PbSi4C5 (Imm2)

This crystal was modelled from SnSi4C5 (Imm2; itself made from SiC by substitution) by replacing Sn by Pb.

Method
We optimised the atoms and lattice with plane-wave r2SCAN in our DFT code, keeping the symmetry. For comparison we relaxed it with the hybrid HSE06 (our DFT code).

Computing times, on virtual CPUs of a shared AMD EPYC server
Method | k-points | One run
r2SCAN (our DFT code) | 8×8×8 | 83 s on 1 CPU
GLLB-SC (GPAW) | 8×8×8 | not given
DD-r2SCANH (our DFT code) | 5×5×5 | 64 s on 2 CPUs
HSE06 (our DFT code) | 5×5×5 | 51 s on 2 CPUs
One run is the wall time to compute the 10-atom cell from scratch, at fixed geometry with those k-points, plus any analysis of its bands, orbitals and charges, which differs between methods. One run of DD-r2SCANH (our DFT code) leaves out the run for its permittivity. Semilocal runs correct the energies, forces and stresses of HSE06 (our DFT code) for a coarse k-mesh, and a single run's time leaves them out.

Spin-orbit coupling is left out of the properties listed below, though the crystal holds Pb. The formation energy's elemental references include diamond-cubic C. For the thermal conductivity, force constants were fitted to randomly displaced supercells, with k-meshes of their own, for the phonons' Boltzmann equation with three-phonon, four-phonon and isotope scattering. The crystal is perfect, ordered and at its 0 K volume, and conduction and scattering by electrons are left out. With r2SCAN or PBEsol, half of about 90 measured crystals came within a fifth and nine in ten within a factor of 2, not counting the softest and most anharmonic, for which no value is given. A random alloy can conduct several times less than an ordered one, and tens of times less if its masses differ widely. A learned potential lacks long-range dipole forces, and is typically 10 to 25% from DFT. The HSE06 k-mesh is coarse, which can put its gap about 0.05 eV off.

Properties
Property | Method and value
Band gap (eV) | r2SCAN gives 1.09, HSE06 gives 1.55
Formation energy (eV/atom) | r2SCAN gives 0.079, HSE06 gives 0.141
Volume per atom (Å³) | r2SCAN gives 11.60, HSE06 gives 11.50
Mean lattice thermal conductivity at 300 K (W/(m K)) | r2SCAN gives 113

In r2SCAN the valence edge is mainly C p; the conduction edge is mainly Si p and C s.

Stability
At 0 K, r2SCAN finds no imaginary vibration at the zone centre. In r2SCAN it is unstable against its elements.

Structure
The crystal is orthorhombic (Imm2). Its primitive cell in JSON:
{"lattice_angstrom": [[-3.1858, 0.0, 0.0], [0.0, 0.0, -4.5332], [1.5929, -8.0327, -2.2666]], "species": ["C", "C", "C", "C", "C", "Si", "Si", "Si", "Si", "Pb"], "fractional": [[0.0, 0.0829, 0.0], [0.3837, 0.5932, 0.7674], [0.8004, 0.1868, 0.6008], [0.1996, 0.7876, 0.3992], [0.6163, 0.3606, 0.2326], [0.7049, 0.5393, 0.4098], [0.1064, 0.1442, 0.2128], [0.8936, 0.357, 0.7872], [0.2951, 0.9491, 0.5902], [0.5, 0.7496, 0.0]]}